Crystal record: In3Ga5P4As4 (Cm)

This crystal was built from In2PAs (Pmc21; itself made from InP by substitution) by replacing 62.5% of the In by Ga in an ordered pattern.

How was it computed?
We optimised the atoms and lattice with plane-wave HSE06 in VASP, keeping the symmetry. For comparison we relaxed it with r2SCAN (VASP).

Computing times, on virtual CPUs of a shared Intel Xeon server
Method | k-points | One run
HSE06 (VASP) | 2×2×2 | 7.1 min on 16 CPUs
r2SCAN (VASP) | 4×4×4 | 3 min on 8 CPUs
LAK (VASP) | 4×4×4 | 10 min on 4 CPUs
LMBJ (VASP) | 4×4×4 | 4 min on 4 CPUs
B3LYP (VASP) | 2×2×2 | 2.6 min on 16 CPUs
G0W0@r2SCAN (VASP) | 2×2×2 | 61 min on 16 CPUs
evGW0@r2SCAN (VASP) | 2×2×2 | 23 min on 16 CPUs
One run is the wall time to compute the 16-atom cell from scratch, at fixed geometry with those k-points, plus any analysis of its bands, orbitals and charges, which differs between methods. Semilocal runs correct the energies, forces and stresses of HSE06 (VASP) for a coarse k-mesh, and a single run's time leaves them out.

The formation energy's elemental references include orthorhombic P. The HSE06 k-mesh is coarse, which can put its gap about 0.05 eV off.

What does the calculation predict?
Method | Band gap (eV) | Formation energy (eV/atom) | Volume per atom (Å³)
HSE06 | 1.23 | −0.399 | 23.59
r2SCAN | 0.82 | −0.407 | 23.45

In HSE06 the gap is direct in this ordered cell; the valence edge is mainly As p and P p; the conduction edge is mainly Ga s and P s. The self-consistent evGW0@r2SCAN in the program VASP gives a band gap of 1.32 eV. Local-orbital PBEsol in the program GPAW disagrees on the band gap, giving 0.35 eV. PBEsol in the program VASP disagrees on the band gap, giving 0.38 eV.

What is known of its stability?
At 0 K, the machine-learned potential MACE-MPA-0+D3(BJ) finds no imaginary vibration at the zone centre. Its HSE06 energy of mixing from In2PAs and Ga2PAs in the Pmc21 structure is +27 meV/atom.

Where are the atoms?
The crystal is monoclinic, Cm (No. 8), with a = 13.341 Å, b = 8.058 Å, c = 9.685 Å, β = 133.5°. Its sites are P 2a (0.4694, 0, 0.336), 2a (0.9697, 0, 0.323), 2a (0.4047, 0, 0.679), 2a (0.8949, 0, 0.677); As 4b (0.1450, 0.252, 0.153), 4b (0.2368, 0.259, 0.839); Ga 4b (0.3373, 0.251, 0.169), 2a (0.5799, 0, 0.666), 4b (0.4175, 1/4, 0.829); In 2a (0.6614, 0, 0.338), 2a (0.1684, 0, 0.338), 2a (0.0783, 0, 0.664).